Relaxed structures from a DFT study of interstitial Au in Si3N4 (P31c)

They can include metastable forms and reference structures, such as a clean host or a free molecule. Learned potentials proposed many of the starting structures, and made any amorphous part.

A periodic cell (AuN48Si36, charge -3), relaxed in r2SCAN:
85
Lattice="3.8763 -6.7139 5.6197 -7.7525 0 5.6197 -3.8763 -6.7139 -5.6197" pbc="T T T"
N -3.895 -6.725 -3.942
N -2.737 -8.876 -2.597
N -6.374 -6.659 -2.603
N -2.625 -4.635 -2.571
N -1.142 -2.671 -1.256
N -5.051 -9.342 -1.242
N -8.715 -6.469 -1.187
N -1.029 -6.422 -1.241
Si -5.542 -6.152 -1.174
N -5.574 -4.408 -1.222
Si -3.581 -8.438 -1.146
N -3.899 -6.721 -1.142
Si -2.576 -5.61 -1.137
N -2.038 -11.067 -0.992
N -0.054 -8.969 -0.06
Si -5.217 -3.261 0.018
Si -2.298 -2.881 0.024
Si -1.453 -9.989 0.143
Si -6.174 -9.685 0.059
Si -7.948 -7.318 0.058
Si -0.255 -7.267 0.077
N -6.323 -6.746 0.247
N -2.667 -4.579 0.238
N -2.64 -8.738 0.27
N -5.383 -9.022 1.486
N -8.823 -6.998 1.548
N -5.02 -4.076 1.539
N -1.151 -10.804 1.648
Si -10.349 -7.87 1.648
Si -5.471 -7.304 1.642
N -1.072 -6.953 1.576
N -1.695 -2.324 1.564
Si -1.668 -0.56 1.626
Si 0.294 -11.748 1.669
Si -2.575 -7.793 1.702
N -3.876 -6.672 1.693
Si -3.545 -4.986 1.689
N -3.847 -11.138 2.536
N -7.755 -4.504 2.495
N 0.022 -4.498 2.571
Si -4.223 -12.801 2.826
Si -5.304 -10.184 2.825
Si -7.978 -6.192 2.832
Si -6.189 -3.826 2.782
Si -9.102 -3.474 2.833
Si -1.306 -3.459 2.85
Si -2.307 -10.524 2.882
Si -0.234 -6.159 2.872
Si 1.718 -3.917 2.868
N -6.188 -11.697 2.974
Au -7.722 -9.301 2.985
N 1.346 -6.824 3.048
N -6.321 -6.701 3.023
N -6.551 -2.152 3.026
N -2.646 -8.822 3.08
N -2.623 -4.597 3.074
Si 2.35 -5.993 4.267
N -5.559 -4.415 4.267
N -5.038 -9.368 4.395
N -1.053 -6.418 4.391
Si -6.37 -12.408 4.519
Si -3.576 -8.419 4.489
N -3.89 -6.722 4.483
Si -5.511 -6.139 4.472
Si -7.443 -1.719 4.458
Si -2.575 -5.568 4.561
N 0.008 -8.959 5.303
N -3.865 -2.276 5.366
Si -0.168 -7.25 5.626
Si -5.246 -3.311 5.572
Si -6.207 -9.632 5.66
N -6.576 -11.32 5.845
N -6.349 -6.805 5.819
N 1.482 -6.772 5.773
N -6.493 -2.11 5.819
N -2.637 -8.848 5.86
N -2.717 -4.599 5.934
N -5.326 -4.309 6.906
N -5.56 -9.086 7.178
N -1.002 -7.069 7.156
Si -2.574 -7.815 7.266
Si -5.539 -7.343 7.277
N -3.93 -6.788 7.284
Si -3.902 -5.029 7.691
N -3.839 -6.759 10.15

A periodic cell (AuN48Si36, charge -5), relaxed in r2SCAN:
85
Lattice="3.8763 -6.7139 5.6197 -7.7525 0 5.6197 -3.8763 -6.7139 -5.6197" pbc="T T T"
N -4.054 -6.768 -4.202
Si -3.372 -5.183 -3.893
N -3.108 -8.922 -2.746
N -6.356 -6.723 -2.639
N -2.871 -4.193 -2.478
Si -2.468 -5.651 -1.442
N -1.69 -11.131 -1.286
N -5.111 -9.347 -1.253
N -8.75 -6.387 -1.272
N -5.643 -4.442 -1.289
N -1.222 -2.519 -1.305
Si -3.645 -8.41 -1.207
N -3.892 -6.71 -1.201
Si -5.526 -6.197 -1.196
N -0.832 -6.235 -1.124
Si -2.354 -2.952 -0.067
Si -1.329 -10.033 0.025
Si -6.265 -9.549 0.003
Si -0.164 -7.222 0.025
Si -5.242 -3.331 -0.027
N -2.613 -8.834 0.148
N -6.28 -6.857 0.149
N -2.686 -4.626 0.131
Si -8.184 -7.205 0.352
N -1.155 -10.875 1.514
N -5.483 -9.038 1.505
Si -10.267 -7.719 1.54
N -5.034 -4.12 1.511
N -1.813 -2.355 1.486
Si -2.536 -7.861 1.594
Si -5.48 -7.27 1.594
N -0.987 -7.08 1.568
N -3.82 -6.73 1.612
Si -3.51 -5.022 1.576
Si -1.709 -0.62 1.567
N -3.882 -11.214 2.457
N -9.838 -6.266 2.489
N 0.029 -4.538 2.508
N -7.803 -4.426 2.523
Si -8.063 -6.216 2.632
Si -4.106 -12.905 2.832
Si -2.286 -10.587 2.759
Si -5.224 -10.177 2.778
Au -8.089 -8.744 2.796
Si -0.203 -6.192 2.812
Si -6.209 -3.88 2.799
Si 1.605 -3.756 2.773
Si -9.162 -3.388 2.831
Si -1.239 -3.385 2.774
N -6.507 -11.343 2.995
N -2.669 -8.882 2.99
N 1.443 -6.729 3.009
N -6.202 -6.567 2.964
N -2.581 -4.601 2.975
N -6.525 -2.16 3.019
N -5.027 -9.357 4.323
N -1.044 -6.428 4.326
N -5.504 -4.407 4.304
Si -3.55 -8.429 4.419
N -3.832 -6.725 4.446
Si 2.256 -6.158 4.441
Si -5.47 -6.123 4.41
Si -2.551 -5.563 4.405
Si -6.402 -12.347 4.46
Si -7.445 -1.749 4.458
N -0.054 -8.976 5.271
N -7.722 -8.958 5.437
N -3.965 -2.225 5.383
Si -6.151 -9.631 5.644
Si -0.267 -7.301 5.593
Si -5.299 -3.299 5.619
N -6.52 -11.303 5.822
N -2.635 -8.857 5.814
N -6.248 -6.774 5.81
N 1.338 -6.749 5.775
N -2.668 -4.574 5.812
N -6.704 -2.373 5.825
N -5.481 -9.007 7.116
N -1.034 -7.049 7.142
N -5.122 -4.312 7.057
Si -5.462 -7.294 7.24
N -3.833 -6.744 7.244
Si -3.567 -5.044 7.22
Si -2.549 -7.882 7.258
N -3.861 -6.736 10.011

A periodic cell (AuN48Si36, charge -4, atomic moments summing to 0.5 μB), relaxed in r2SCAN:
85
Lattice="3.8763 -6.7139 5.6197 -7.7525 0 5.6197 -3.8763 -6.7139 -5.6197" pbc="T T T"
N -4.035 -6.771 -4.181
Si -3.374 -5.168 -3.895
N -3.016 -8.923 -2.713
N -6.354 -6.727 -2.64
N -2.86 -4.204 -2.465
Si -2.491 -5.648 -1.415
N -1.689 -11.121 -1.293
N -5.095 -9.361 -1.275
N -8.77 -6.395 -1.315
N -5.639 -4.443 -1.288
N -1.185 -2.547 -1.284
Si -3.631 -8.427 -1.2
N -3.9 -6.728 -1.198
Si -5.528 -6.19 -1.203
N -0.851 -6.229 -1.095
Si -2.349 -2.956 -0.064
Si -1.327 -10.032 0.03
Si -6.237 -9.574 -0.012
Si -0.174 -7.231 0.044
Si -5.244 -3.326 -0.028
N -2.7 -4.628 0.137
N -2.615 -8.842 0.16
Si -8.119 -7.225 0.197
N -6.307 -6.828 0.16
N -1.147 -10.88 1.518
N -5.47 -9.038 1.485
N -5.042 -4.118 1.511
N -1.801 -2.36 1.492
Si -2.548 -7.864 1.601
Si -10.276 -7.732 1.61
Si -5.49 -7.274 1.601
N -1.001 -7.084 1.575
N -3.839 -6.735 1.613
Si -3.534 -5.03 1.575
Si -1.701 -0.624 1.569
N -3.877 -11.215 2.45
N -9.818 -6.275 2.481
N -0.003 -4.54 2.496
N -7.804 -4.447 2.51
Au -8.034 -8.71 2.743
Si -8.068 -6.218 2.738
Si -4.103 -12.903 2.798
Si -2.284 -10.584 2.763
Si -5.212 -10.17 2.773
Si -0.214 -6.202 2.817
Si -6.215 -3.88 2.797
Si 1.562 -3.801 2.776
Si -9.15 -3.394 2.833
Si -1.304 -3.424 2.773
N -6.508 -11.323 2.985
N -2.675 -8.882 2.993
N 1.437 -6.723 3.012
N -6.228 -6.55 2.958
N -2.615 -4.614 2.983
N -6.531 -2.159 3.019
N -5.036 -9.351 4.318
N -1.049 -6.43 4.33
N -5.539 -4.404 4.321
Si -6.412 -12.322 4.441
Si -3.558 -8.431 4.421
N -3.854 -6.727 4.444
Si 2.252 -6.151 4.441
Si -5.489 -6.123 4.422
Si -2.563 -5.581 4.411
Si -7.432 -1.723 4.459
N -0.046 -8.98 5.27
N -3.931 -2.245 5.32
N -7.727 -8.957 5.429
Si -6.153 -9.628 5.642
Si -0.259 -7.305 5.588
Si -5.274 -3.286 5.612
N -6.516 -11.303 5.819
N -2.638 -8.855 5.813
N -6.26 -6.775 5.82
N 1.348 -6.748 5.778
N -2.678 -4.58 5.812
N -6.613 -2.25 5.844
N -5.484 -9.011 7.12
N -1.037 -7.051 7.129
N -5.114 -4.268 7.076
Si -5.468 -7.299 7.247
N -3.841 -6.742 7.246
Si -3.57 -5.046 7.224
Si -2.554 -7.881 7.255
N -3.864 -6.72 10.011

A periodic cell (AuN96Si72, charge +1), relaxed in r2SCAN:
169
Lattice="0 13.4278 0 11.6288 6.7139 0 -3.8763 6.7139 -11.2395" pbc="T T T"
Si -2.267 10.517 -11.219
Si 6.366 16.846 -11.219
Si -1.351 16.872 -11.238
Si 7.53 19.633 -11.219
N -2.676 8.847 -11.034
N 1.249 11.315 -11.022
N -2.448 13.4 -11.034
N 5.299 13.401 -11.022
N 1.208 15.562 -11.022
N -2.631 18.028 -11.022
N 5.124 18.035 -11.033
N 1.424 20.12 -11.022
N 5.081 22.279 -11.022
N 2.716 9.333 -9.708
N -1.698 11.113 -9.698
N 2.849 13.122 -9.708
N -1.162 16.043 -9.711
N 6.597 16.055 -9.698
N 2.192 17.826 -9.711
N -1.029 19.84 -9.711
N 6.729 19.828 -9.698
N 6.064 24.54 -9.709
Si 1.319 12.307 -9.597
Si 6.122 12.845 -9.597
Si -1.628 12.851 -9.596
N -0.001 13.426 -9.597
N 7.752 13.428 -9.597
Si 0.312 15.129 -9.6
Si 8.067 15.125 -9.596
Si -2.559 19.02 -9.6
Si 5.189 19.02 -9.596
Si 2.246 19.561 -9.6
N 3.877 20.141 -9.597
Si 4.187 21.844 -9.597
N -0.001 8.954 -8.745
N 3.879 15.665 -8.745
N 7.751 22.377 -8.745
Si -0.221 7.266 -8.437
Si 1.572 9.607 -8.434
Si -1.35 9.983 -8.42
Si 3.658 13.976 -8.434
Si -2.306 16.317 -8.436
Si 5.445 16.318 -8.42
Si 2.527 16.699 -8.436
Si 7.534 20.694 -8.42
Si 6.399 23.413 -8.434
N -2.632 8.826 -8.214
N 1.204 11.292 -8.214
N -2.452 13.449 -8.214
N 5.302 13.452 -8.215
N 1.245 15.544 -8.216
N -2.665 18.005 -8.216
N 5.084 18.007 -8.214
N 1.421 20.161 -8.216
N 5.124 22.251 -8.215
N -1.029 7.021 -6.902
N 2.187 9.027 -6.903
N -1.16 10.809 -6.896
N 6.593 10.807 -6.903
N 2.849 13.733 -6.903
N -1.689 15.739 -6.901
N 6.065 15.741 -6.896
N 2.719 17.522 -6.902
N 6.724 20.446 -6.896
Si 2.249 7.297 -6.8
Si 0.315 11.724 -6.787
Si 8.061 11.726 -6.799
N 0.002 13.426 -6.787
N 7.751 13.426 -6.787
Si -1.627 14.004 -6.791
Si 6.12 14.006 -6.787
Si 1.319 14.545 -6.8
Si 9.065 14.548 -6.79
Si 4.191 18.444 -6.791
N 3.876 20.143 -6.787
Si 5.194 21.265 -6.787
N 3.876 11.189 -5.938
N 0 17.903 -5.935
N 7.752 17.903 -5.939
Si -0.219 6.167 -5.639
Si 2.527 10.153 -5.627
Si 5.448 10.539 -5.627
Si 3.653 12.876 -5.627
Si -1.355 16.868 -5.638
Si 6.402 16.87 -5.622
Si 1.574 17.247 -5.639
Si 9.323 17.25 -5.623
Si 7.533 19.59 -5.623
N 1.423 6.691 -5.411
N 5.087 8.852 -5.404
N 1.247 11.309 -5.404
N 8.999 11.313 -5.411
N 5.295 13.406 -5.404
N 1.207 15.564 -5.411
N 8.965 15.56 -5.405
N 5.117 18.025 -5.405
N 9.175 20.124 -5.405
N -1.156 2.621 -4.084
N -1.028 6.404 -4.084
N 2.718 9.332 -4.093
N 6.064 11.114 -4.093
N 2.847 13.121 -4.093
N 6.6 16.055 -4.089
N 2.184 17.829 -4.084
N 9.93 17.829 -4.09
N 6.728 19.826 -4.09
Si 2.265 6.159 -3.997
N 3.887 6.717 -3.983
Si 4.194 8.421 -3.982
Si 1.32 12.298 -3.982
Si 9.039 12.309 -3.997
Si 6.114 12.848 -3.982
N -0.002 13.416 -3.983
N 7.744 13.434 -3.983
Si 0.326 15.1 -3.997
Si 8.066 15.134 -3.984
Si 5.198 19.017 -3.984
Si 9.994 19.558 -3.984
N 7.733 8.94 -3.134
N 0 8.974 -3.134
N 3.896 15.655 -3.134
Si -0.225 7.306 -2.811
Si 7.526 7.252 -2.812
Si 1.58 9.613 -2.815
Si 9.29 9.58 -2.811
Si 6.389 9.989 -2.815
Si 3.66 13.967 -2.815
Si 5.462 16.319 -2.812
Si 2.564 16.682 -2.81
Si 10.27 16.712 -2.812
Au 0.002 4.475 -2.562
N 1.436 6.777 -2.613
N 5.116 8.829 -2.592
N 1.213 11.296 -2.591
N 8.918 11.283 -2.612
N 5.3 13.443 -2.592
N 1.276 15.509 -2.613
N 9.003 15.537 -2.599
N 5.079 18.004 -2.598
N 9.176 20.169 -2.599
N 2.738 4.074 -1.267
N 6.724 7.016 -1.28
N 2.186 9.035 -1.278
N 9.912 9.019 -1.267
N 6.587 10.802 -1.279
N 2.856 13.731 -1.279
N 10.608 13.761 -1.268
N 6.067 15.742 -1.279
N 10.467 17.524 -1.28
Si 4.204 5.016 -1.167
N 3.879 6.714 -1.168
Si 2.26 7.309 -1.169
Si 9.995 7.278 -1.167
Si 5.196 7.838 -1.168
Si 0.314 11.721 -1.168
Si 8.045 11.73 -1.169
N -0.001 13.425 -1.168
N 7.751 13.43 -1.168
Si 6.118 14.008 -1.168
Si 1.324 14.529 -1.169
Si 9.059 14.56 -1.167
N 0 4.475 -0.321
N 3.876 11.189 -0.309
N 7.753 17.903 -0.314
Si 7.53 6.161 0
Si 5.445 10.535 0.001
Si 3.659 12.875 0.001
Si 6.404 16.867 0.001
Si 9.324 17.253 0

A periodic cell (AuN96Si72, charge -1), relaxed in r2SCAN:
169
Lattice="0 13.4278 0 11.6288 6.7139 0 -3.8763 6.7139 -11.2395" pbc="T T T"
Si -2.287 10.525 -11.191
Si -1.351 16.87 -11.233
Si 6.384 16.852 -11.19
Si 1.566 17.244 -11.233
Si -0.217 19.583 -11.233
Si 7.529 19.607 -11.191
N -2.679 8.835 -11.027
N 1.251 11.315 -11.018
N -2.441 13.398 -11.028
N 5.3 13.393 -11.018
N 1.212 15.558 -11.019
N -2.635 18.019 -11.018
N 5.117 18.036 -11.027
N 1.421 20.12 -11.019
N 5.076 22.275 -11.018
N 2.717 9.331 -9.705
N -1.628 11.109 -9.684
N 2.85 13.115 -9.705
N -1.158 16.042 -9.706
N 6.561 15.989 -9.684
N 2.186 17.825 -9.707
N -1.03 19.83 -9.706
N 6.693 19.886 -9.685
N 6.06 24.536 -9.706
Si 1.317 12.301 -9.594
Si -1.621 12.843 -9.594
Si 6.121 12.842 -9.594
N 0.004 13.428 -9.589
N 7.754 13.416 -9.588
Si 0.316 15.127 -9.597
Si 8.06 15.116 -9.594
Si -2.56 19.011 -9.597
Si 5.188 19.024 -9.594
Si 2.241 19.559 -9.598
N 3.868 20.139 -9.589
Si 4.188 21.839 -9.594
N 0.006 8.944 -8.736
N 3.87 15.657 -8.737
N 7.751 22.383 -8.737
Si -0.222 7.258 -8.434
Si 1.575 9.601 -8.428
Si -1.339 9.979 -8.413
Si 3.654 13.969 -8.428
Si -2.303 16.315 -8.434
Si 5.438 16.304 -8.414
Si 2.523 16.697 -8.434
Si 7.528 20.7 -8.414
Si 6.398 23.413 -8.428
N -2.632 8.828 -8.215
N 1.211 11.288 -8.207
N -2.458 13.442 -8.215
N 5.297 13.442 -8.207
N 1.244 15.54 -8.213
N -2.666 18.001 -8.213
N 5.089 18 -8.215
N 1.42 20.157 -8.213
N 5.119 22.254 -8.207
N -1.034 7.015 -6.915
N 2.191 9.02 -6.899
N -1.153 10.797 -6.884
N 6.592 10.809 -6.9
N 2.843 13.727 -6.899
N -1.687 15.733 -6.915
N 6.054 15.733 -6.884
N 2.719 17.522 -6.915
N 6.726 20.453 -6.884
Si 2.242 7.286 -6.79
Si 0.319 11.72 -6.78
Si 8.069 11.72 -6.79
N 0.001 13.422 -6.784
N 7.75 13.422 -6.785
Si -1.632 13.999 -6.787
Si 6.117 13.998 -6.78
Si 1.316 14.55 -6.79
Si 9.066 14.548 -6.786
Si 4.193 18.437 -6.786
N 3.875 20.139 -6.785
Si 5.191 21.265 -6.78
N 3.875 11.185 -5.944
N -0.001 17.899 -5.912
N 7.752 17.899 -5.939
Si -0.241 6.17 -5.62
Si 2.532 10.144 -5.62
Si 5.449 10.543 -5.62
Si 3.645 12.869 -5.62
Si -1.352 16.841 -5.62
Si 6.404 16.866 -5.615
Si 9.32 17.248 -5.615
Si 1.592 17.258 -5.62
Si 7.531 19.583 -5.615
N 1.414 6.689 -5.409
N 5.089 8.858 -5.402
N 1.252 11.297 -5.401
N 9 11.301 -5.409
N 5.284 13.4 -5.402
N 1.213 15.565 -5.409
N 8.933 15.569 -5.412
N 5.144 18.041 -5.412
N 9.179 20.087 -5.412
N -1.144 6.569 -4.179
N -1.247 15.858 -4.18
N 2.391 17.841 -4.181
N 2.727 9.337 -4.085
N 6.051 11.115 -4.085
N 2.849 13.104 -4.085
N 6.579 16.056 -4.079
N 9.934 17.805 -4.079
N 6.742 19.836 -4.079
Si 2.295 6.145 -4.009
N 3.914 6.735 -3.986
Si 4.207 8.43 -3.968
Si 1.323 12.275 -3.968
Si 9.032 12.336 -4.009
Si 6.095 12.85 -3.968
N 0.002 13.377 -3.987
N 7.711 13.443 -3.986
Si 0.301 15.075 -4.009
Si 8.051 15.134 -3.976
Si 5.207 19.022 -3.976
Si 9.996 19.542 -3.976
N -0.006 8.906 -3.096
N 7.79 8.963 -3.095
N 3.841 15.688 -3.095
Si -0.213 7.172 -2.81
Si 7.552 7.279 -2.808
Si 1.564 9.56 -2.805
Si 9.396 9.65 -2.81
Si 6.439 9.996 -2.805
Si 3.623 14.001 -2.805
Si 5.419 16.323 -2.808
Si 2.441 16.735 -2.81
Si 10.283 16.668 -2.808
Au 0.002 4.47 -2.669
N 1.514 6.839 -2.643
N 5.149 8.835 -2.59
N 1.203 11.258 -2.589
N 8.822 11.313 -2.642
N 5.275 13.464 -2.59
N 1.293 15.402 -2.643
N 8.983 15.535 -2.586
N 5.089 18.015 -2.586
N 9.183 20.148 -2.586
N 6.739 7.022 -1.275
N 2.201 9.035 -1.262
N 6.575 10.811 -1.262
N 2.85 13.711 -1.261
N 6.049 15.747 -1.275
N 10.467 17.501 -1.275
N 2.72 4.085 -1.246
Si 4.19 5.009 -1.164
N 3.894 6.715 -1.156
Si 2.271 7.306 -1.167
Si 9.999 7.287 -1.164
Si 5.21 7.837 -1.17
N 9.932 9.022 -1.247
Si 0.309 11.704 -1.169
Si 8.038 11.735 -1.167
N -0.005 13.404 -1.157
N 7.738 13.436 -1.157
N 10.603 13.734 -1.247
Si 6.108 14.015 -1.17
Si 1.319 14.514 -1.166
Si 9.067 14.545 -1.165
N 3.875 11.185 -0.301
N 7.752 17.899 -0.309
N -0.001 4.471 -0.02
Si 7.533 6.158 0
Si 6.4 16.866 0
Si 9.322 17.244 0

A periodic cell (AuN96Si72, charge -3), relaxed in r2SCAN:
169
Lattice="0 13.4278 0 11.6288 6.7139 0 -3.8763 6.7139 -11.2395" pbc="T T T"
Si -2.305 10.533 -11.221
Si 6.46 16.82 -11.188
Si -1.324 16.925 -11.209
Si 1.601 17.296 -11.236
Si 7.554 19.58 -11.236
Si 2.517 23.554 -11.235
N 5.188 13.404 -11.058
N 1.647 20.026 -11.122
N -2.701 8.879 -11.047
N 1.244 11.3 -11.026
N -2.441 13.405 -11.026
N 1.22 15.587 -11.027
N 5.173 18.013 -11.027
N -2.633 18.052 -10.989
Si -0.078 19.709 -11.049
N 5.087 22.277 -11.034
N -1.239 15.883 -9.787
N 2.726 9.33 -9.701
N -1.681 11.128 -9.703
N 2.818 13.111 -9.708
N 7.46 13.379 -9.691
N 6.643 16.008 -9.688
N 2.347 17.831 -9.742
N 6.767 19.807 -9.698
N 5.933 24.517 -9.694
Si 1.304 12.269 -9.583
Si -1.626 12.847 -9.596
Si 5.929 12.825 -9.604
N 0.01 13.407 -9.593
Si 0.306 15.107 -9.626
Si 5.237 18.997 -9.599
Si 2.342 19.586 -9.616
N 3.971 20.15 -9.602
Si 4.217 21.853 -9.587
Si 8.286 14.918 -9.527
Si -2.798 19.062 -9.545
N -1.964 7.045 -9.268
N -0.048 8.937 -8.783
Si -0.315 7.115 -8.731
N 3.879 15.661 -8.723
N 7.754 22.354 -8.733
Si 5.49 16.299 -8.459
Au -0.25 18.089 -8.485
Si 1.516 9.534 -8.436
Si -1.375 9.985 -8.406
Si 3.601 13.989 -8.413
Si -2.292 16.361 -8.446
Si 2.539 16.712 -8.437
Si 7.542 20.684 -8.424
Si 6.441 23.444 -8.414
N 1.53 20.301 -8.297
N 8.602 24.653 -8.263
N 1.207 11.264 -8.202
N -2.446 13.44 -8.202
N 5.2 13.412 -8.171
N 1.26 15.519 -8.238
N 5.097 17.993 -8.209
N 5.144 22.264 -8.201
N -2.771 9.052 -8.071
N 2.173 9.043 -6.878
N -1.143 10.834 -6.878
N 2.814 13.735 -6.871
N 6.027 15.736 -6.886
N -1.703 15.755 -6.885
N 2.714 17.524 -6.886
N 6.731 20.442 -6.888
N -0.955 7.112 -6.849
Si 2.246 7.308 -6.816
N 6.528 10.809 -6.847
Si 0.32 11.732 -6.784
Si 7.987 11.743 -6.761
N -0.006 13.44 -6.781
N 7.742 13.453 -6.797
Si -1.636 14.019 -6.787
Si 6.109 14.009 -6.809
Si 1.299 14.565 -6.784
Si 9.123 14.564 -6.832
Si 4.198 18.441 -6.794
N 3.89 20.142 -6.773
Si 5.199 21.265 -6.791
N 3.848 11.199 -5.897
N 7.754 17.903 -5.915
N 0.008 17.928 -5.763
Si -0.215 6.233 -5.615
Si 2.499 10.162 -5.612
Si 5.407 10.533 -5.594
Si 3.647 12.89 -5.6
Si -1.356 16.882 -5.603
Si 6.405 16.857 -5.627
Si 9.328 17.235 -5.629
Si 1.584 17.269 -5.585
Si 7.537 19.585 -5.618
N 1.459 6.684 -5.407
N 5.07 8.845 -5.395
N 1.239 11.335 -5.382
N 8.99 11.327 -5.412
N 5.295 13.406 -5.409
N 1.201 15.579 -5.398
N 8.975 15.56 -5.386
N 5.128 18.026 -5.4
N 9.174 20.129 -5.397
N -1.171 2.597 -4.082
N -1.019 6.435 -4.058
N 2.712 9.342 -4.078
N 6.057 11.115 -4.08
N 2.857 13.133 -4.054
N 6.603 16.049 -4.085
N 2.235 17.829 -4.064
N 9.938 17.835 -4.085
N 6.729 19.836 -4.088
Si 2.263 6.139 -3.976
N 3.891 6.717 -3.959
Si 4.183 8.42 -3.974
Si 1.321 12.322 -3.959
Si 9.089 12.317 -3.982
Si 6.133 12.852 -3.999
N 0.001 13.437 -3.974
N 7.762 13.427 -3.988
Si 0.317 15.136 -3.965
Si 8.086 15.131 -3.987
Si 5.2 19.017 -3.977
Si 9.999 19.567 -3.975
N 7.755 8.948 -3.123
N 0.013 8.973 -3.108
N 3.892 15.662 -3.111
Si -0.201 7.283 -2.801
Si 7.533 7.263 -2.812
Si 1.583 9.627 -2.792
Si 9.335 9.591 -2.795
Si 6.411 9.994 -2.807
Si 3.676 13.972 -2.755
Si 5.461 16.315 -2.809
Si 2.543 16.694 -2.791
Si 10.284 16.718 -2.806
N 1.446 6.763 -2.593
N 5.118 8.848 -2.597
N 1.208 11.31 -2.575
N 8.986 11.281 -2.608
N 5.335 13.463 -2.621
N 1.268 15.529 -2.591
N 9.013 15.551 -2.59
N 5.091 18.007 -2.588
N 9.176 20.166 -2.588
N 2.723 4.099 -1.269
N 6.683 7.012 -1.307
N 9.946 9.02 -1.267
N 2.208 9.066 -1.27
N 6.633 10.801 -1.285
N 10.649 13.759 -1.26
N 6.091 15.727 -1.292
N 10.464 17.538 -1.267
Si 4.188 5.019 -1.165
N 3.877 6.727 -1.159
Si 2.252 7.328 -1.153
Si 5.18 7.861 -1.173
Si 8.117 11.71 -1.167
N 0.006 13.437 -1.178
N 7.844 13.415 -1.227
N 2.907 13.761 -1.212
Si 6.219 13.989 -1.23
Si 9.115 14.555 -1.172
Si 9.994 7.288 -1.141
Si 0.32 11.741 -1.138
Si 1.355 14.547 -1.136
N 7.717 17.89 -0.353
N 0.014 4.48 -0.327
N 3.909 11.24 -0.298
Si 7.458 6.144 -0.029
Si 9.292 17.25 -0.009
